Relaxed structures: MgP4

In MgP4, a fraction x of the P atoms was replaced by As. Every composition used one cell of 10 atoms with 8 of these sites, and the atoms and the lattice relaxed.

MgP4 (P21/c), relaxed in HSE06 (VASP):
{"group": "P2_1/c", "cell": {"a": 5.158, "b": 5.08, "c": 7.525, "beta": 98.48}, "sites": [["Mg", "2a", 0, 0, 0], ["P", "4e", 0.2545, 0.708, 0.2537], ["P", "4e", 0.3977, 0.1078, 0.5994]]}

MgP4 (P21/c), relaxed in PBEsol (VASP):
{"group": "P2_1/c", "cell": {"a": 5.129, "b": 5.057, "c": 7.527, "beta": 98.61}, "sites": [["Mg", "2a", 0, 0, 0], ["P", "4e", 0.2512, 0.7079, 0.2544], ["P", "4e", 0.3945, 0.1105, 0.5984]]}

MgP4 (P21/c), relaxed in WC (GPAW):
{"group": "P2_1/c", "cell": {"a": 5.131, "b": 5.065, "c": 7.539, "beta": 98.66}, "sites": [["Mg", "2a", 0, 0, 0], ["P", "4e", 0.2505, 0.7076, 0.2543], ["P", "4e", 0.3944, 0.1108, 0.5983]]}

Mg2AsP7 (P1), relaxed in r2SCAN (VASP):
10
Lattice="5.1987 -0.0037 -0.0039 -0.0037 5.1405 0.0124 -1.151 0.019 7.5197" pbc="T T T"
P 1.982 1.965 0.718
P 3.614 1.068 1.853
As 0.96 3.636 1.914
P 2.704 4.622 3.048
Mg 4.596 2.554 3.808
P 1.385 0.561 4.515
P 2.999 1.532 5.616
P 0.46 4.089 5.672
P 2.088 3.137 6.775
Mg -1.142 0.054 7.475

MgAs2P2 (P21/c), relaxed in PBEsol (VASP):
{"group": "P2_1/c", "cell": {"a": 5.248, "b": 5.251, "c": 7.794, "beta": 98.39}, "sites": [["As", "4e", 0.2404, 0.7097, 0.2532], ["Mg", "2a", 0, 0, 0], ["P", "4e", 0.3934, 0.1112, 0.5908]]}

MgAs2P2 (P21/c), relaxed in r2SCAN (VASP):
{"group": "P2_1/c", "cell": {"a": 5.292, "b": 5.287, "c": 7.8, "beta": 98.5}, "sites": [["As", "4e", 0.2429, 0.7079, 0.2525], ["Mg", "2a", 0, 0, 0], ["P", "4e", 0.3972, 0.1089, 0.5925]]}

MgAs2P2 (P21/c), relaxed in WC (GPAW):
{"group": "P2_1/c", "cell": {"a": 5.247, "b": 5.256, "c": 7.806, "beta": 98.46}, "sites": [["As", "4e", 0.2398, 0.7093, 0.2531], ["Mg", "2a", 0, 0, 0], ["P", "4e", 0.3932, 0.1115, 0.5908]]}

MgAs3P (Pc), relaxed in PBEsol (VASP):
{"group": "Pc", "cell": {"a": 5.275, "b": 5.349, "c": 7.928, "beta": 98.5}, "sites": [["As", "2a", 0.2402, 0.4679, 0.2561], ["As", "2a", 0.3879, 0.127, 0.0909], ["As", "2a", 0.7763, 0.0485, 0.7511], ["Mg", "2a", 0.985, 0.2687, 0.4966], ["P", "2a", 0.6106, 0.3633, 0.9053]]}

MgAs3P (Pc), relaxed in r2SCAN (VASP):
{"group": "Pc", "cell": {"a": 5.329, "b": 5.38, "c": 7.932, "beta": 98.62}, "sites": [["As", "2a", 0.2434, 0.4654, 0.2556], ["As", "2a", 0.392, 0.1298, 0.0919], ["As", "2a", 0.7722, 0.0499, 0.7516], ["Mg", "2a", 0.9849, 0.2689, 0.497], ["P", "2a", 0.6076, 0.3621, 0.9039]]}

MgAs4 (P21/c), relaxed in PBEsol (VASP):
{"group": "P2_1/c", "cell": {"a": 5.314, "b": 5.447, "c": 8.044, "beta": 98.55}, "sites": [["As", "4e", 0.2241, 0.7093, 0.2519], ["As", "4e", 0.3851, 0.1245, 0.5941], ["Mg", "2a", 0, 0, 0]]}

MgAs4 (P21/c), relaxed in r2SCAN (VASP):
{"group": "P2_1/c", "cell": {"a": 5.376, "b": 5.472, "c": 8.048, "beta": 98.65}, "sites": [["As", "4e", 0.2287, 0.7075, 0.2517], ["As", "4e", 0.3883, 0.1227, 0.5949], ["Mg", "2a", 0, 0, 0]]}

MgAs4 (P21/c), relaxed in WC (GPAW):
{"group": "P2_1/c", "cell": {"a": 5.314, "b": 5.451, "c": 8.05, "beta": 98.57}, "sites": [["As", "4e", 0.2239, 0.7091, 0.2518], ["As", "4e", 0.3851, 0.1245, 0.594], ["Mg", "2a", 0, 0, 0]]}
